Computed properties of Rb3Cr3SeS5 (Cm)

Rb3Cr3SeS5 was built from RbCrSe2 (R3m) by replacing 83.3% of the Se by S in an ordered pattern.

We optimised the atoms and lattice with plane-wave HSE06 in our DFT code, keeping the symmetry. For comparison we relaxed it with r2SCAN (our DFT code) and the machine-learned potential MACE-MPA-0.

Computing times, on virtual CPUs of a shared AMD EPYC server
Method | k-points | One run
HSE06 (our DFT code) | 3×3×2 | 1.9 min on 2 CPUs
r2SCAN (our DFT code) | 5×5×4 | 3.1 min on 2 CPUs
MACE-MPA-0 | n/a | 1 s on 1 CPU
PBEsol+DMFT (w2dynamics) | 6×6×4 | not given
One run is the wall time to compute the 12-atom cell from scratch, at fixed geometry with those k-points, plus any analysis of its bands, orbitals and charges, which differs between methods. Semilocal runs correct the energies, forces and stresses of HSE06 (our DFT code) for a coarse k-mesh, and a single run's time leaves them out. DMFT's k-points and times are for primitive cells, which can have fewer atoms, and one run covers its bands and all the iterations of its loop.

The formation energy's elemental references include the S8 molecule. The HSE06 k-mesh is coarse, which can put its gap about 0.05 eV off. Bulk Rb3Cr3SeS5 was computed with parallel spins. At its relaxed geometry under PBEsol, the lower of two antiparallel starts ends within 15 meV per magnetic atom, so the true order is left open.

The crystal is monoclinic (Cm). Its primitive cell in POSCAR format:
Rb3Cr3SeS5
1.0
5.5432 3.2002 -0.0006
-5.5432 3.2002 -0.0006
0 -2.1349 7.4902
Cr S Se Rb
3 5 1 3
Direct
0.1574 0.4907 0.4923
0.4978 0.1706 0.4923
0.8372 0.8311 0.4923
0.7724 0.1058 0.325
0.1119 0.7758 0.3277
0.4425 0.4452 0.3277
0.2201 0.22 0.6601
0.8867 0.5534 0.6601
0.5582 0.8915 0.6736
0.01 0.0015 0.005
0.3256 0.659 0.0029
0.6682 0.3434 0.005

Method | Band gap (eV) | Formation energy (eV/atom) | Spin moment per atom (μB) | Volume per atom (Å³)
HSE06 | 2.33 | −1.138 | 0.75 | 22.14
r2SCAN | 1.73 | −1.203 | 0.75 | 22.17
MACE-MPA-0 | n/a | −0.860 | n/a | 22.51

Local-orbital LDA in the program SIESTA disagrees on the band gap, giving 0.92 eV. PBEsol in our DFT code disagrees on the band gap, giving 1.01 eV. Dynamical mean-field theory (PBEsol+DMFT in w2dynamics; U = 4.5 eV and J = 0.7 eV on Cr d; a static U of 3 eV on S p and 3 eV on Se p) describes the paramagnet at 600 K. Such results depend on U and J, and a gap is typically 0.6 eV off. The paramagnet is an insulator, whose states are 60% Cr d just below the gap and 57% just above. It has a gap of about 1.6 eV and unscreened d moments of up to 3.2 μB.

At 0 K, HSE06 finds no imaginary vibration at the zone centre. Its HSE06 energy of mixing from RbCrSe2 and RbCrS2 in the R3m structure is +4 meV/atom.